Computed properties of Cs2BaSn2Te4 (C2/m)

The starting structure is a calculated one from the Alexandria database (agm004559168).

VASP relaxed the cell in HSE06, with PBE PAW potentials (Sn_d, Te_GW, Cs_sv, Ba_sv_GW), a 520 eV cutoff, Gaussian smearing of 0.02 eV, 25% exact exchange screened at 0.2 1/Å, and energies, forces and stresses corrected to twice the k-points along each axis by r2SCAN's change. That geometry also served for HLE17 (VASP). A copy was also relaxed with r2SCAN (VASP) and the machine-learned potential MACE-MPA-0+D3(BJ).

Computing times, on virtual CPUs of a shared Intel Xeon server
Method | k-points | One run
HSE06 (VASP) | 4×2×4 | 23 min on 16 CPUs
r2SCAN (VASP) | 6×3×6 | 4.6 min on 8 CPUs
HLE17 (VASP) | 6×3×6 | 30 min on 4 CPUs
TPSS (VASP) | 6×3×6 | 12 min on 2 CPUs
MACE-MPA-0+D3(BJ) | n/a | under 1 s on 1 CPU
One run is the wall time to compute the 9-atom cell from scratch, at fixed geometry with those k-points, plus any analysis of its bands, orbitals and charges, which differs between methods. Semilocal runs correct the energies, forces and stresses of HSE06 (VASP) for a coarse k-mesh, and a single run's time leaves them out.

Spin-orbit coupling is left out of the properties listed below, though the crystal holds Te. HLE17 is the meta-GGA TPSS with its exchange raised by a quarter and its correlation halved, for band gaps. The HSE06 k-mesh is coarse, which can put its gap about 0.05 eV off.

{"space_group": "C2/m (No. 12)", "abc_angstrom": [19.713, 4.571, 9.782], "angles": [90, 117.8, 90], "sites": [["Sn", "4i", 0.7002, 0, 0.0459], ["Te", "4i", 0.1941, 0, 0.2411], ["Te", "4i", 0.4502, 0, 0.2085], ["Cs", "4i", 0.1191, 0, 0.5464], ["Ba", "2a", 0, 0, 0]]}

Property | Method and value
Band gap (eV) | HSE06 gives 1.07, r2SCAN gives 0.89, HLE17 gives 1.18
Formation energy (eV/atom) | HSE06 gives −1.016, r2SCAN gives −1.074, MACE-MPA-0+D3(BJ) gives −0.910
Volume per atom (Å³) | HSE06 gives 43.31, r2SCAN gives 43.17, MACE-MPA-0+D3(BJ) gives 41.14
Harmonic-mean electron mass (m_e) | r2SCAN gives 0.279
Harmonic-mean hole mass (m_e) | r2SCAN gives 0.62

In HSE06 the gap is indirect. Local-orbital WC in the program PySCF disagrees on the band gap, giving 0.50 eV.

At 0 K, MACE-MPA-0+D3(BJ) finds almost no stiffness against one strain.